Nb10ReNi (I4/mmm)

This crystal was derived from Nb5Mn (P4/mmm) by replacing 50% of the Mn by Re in an ordered pattern, then replacing Mn by Ni.

r2SCAN: meta-GGA DFT (our DFT code), gave the structure
HSE06: hybrid DFT (our DFT code), relaxed for itself
PBEsol: plane-wave DFT (our DFT code), relaxed for itself
MACE-MPA-0: machine-learned potential, relaxed for itself

Computing times, on virtual CPUs of a shared AMD EPYC server
Method | k-points | One run
r2SCAN (our DFT code) | 7×7×7 | 87 s on 1 CPU
PBEsol (our DFT code) | 7×7×7 | 59 s on 1 CPU
r2SCAN+rVV10 (our DFT code) | 7×7×7 | 49 s on 1 CPU
TM (VASP) | 7×7×7 | not given
HSE06 (our DFT code) | 7×7×7 | 56 s on 16 CPUs
MACE-MPA-0 | n/a | under 1 s on 1 CPU
One run is the wall time to compute the 12-atom cell from scratch, at fixed geometry with those k-points, plus any analysis of its bands, orbitals and charges, which differs between methods.

The properties listed below are for a state with no moment on Ni. HSE06 tends to make a metal's bands too wide and its moments too large, so a GGA is often nearer to measurement. The density of states is a broadened average over interpolated bands, and can be 20% or more from the value at the Fermi level itself.

Formation energy (eV/atom): r2SCAN gives −0.067, HSE06 gives −0.069, PBEsol gives −0.061, MACE-MPA-0 gives −0.074
Volume per atom (Å³): r2SCAN gives 17.13, HSE06 gives 16.94, PBEsol gives 16.71, MACE-MPA-0 gives 17.32
Bulk modulus (GPa): PBEsol gives 201, MACE-MPA-0 gives 202
Density of states within 0.4 eV of E_F (states/eV per atom): r2SCAN gives 0.93, HSE06 gives 0.76, PBEsol gives 0.95
Highest phonon at Γ (cm⁻¹): r2SCAN gives 244, HSE06 gives 251, PBEsol gives 245, MACE-MPA-0 gives 231

It has no band gap in r2SCAN, and the states at the Fermi level are mainly Nb d. It has none in HSE06 either.

At 0 K, r2SCAN finds no imaginary vibration at the zone centre.

Tetragonal, I4/mmm (No. 139), with a = 4.590 Å, c = 19.512 Å
Re 2b (0, 0, 1/2)
Ni 2a (0, 0, 0)
Nb 4d (0, 1/2, 1/4), 8g (0, 1/2, 0.0784), 4e (0, 0, 0.3355), 4e (0, 0, 0.1656)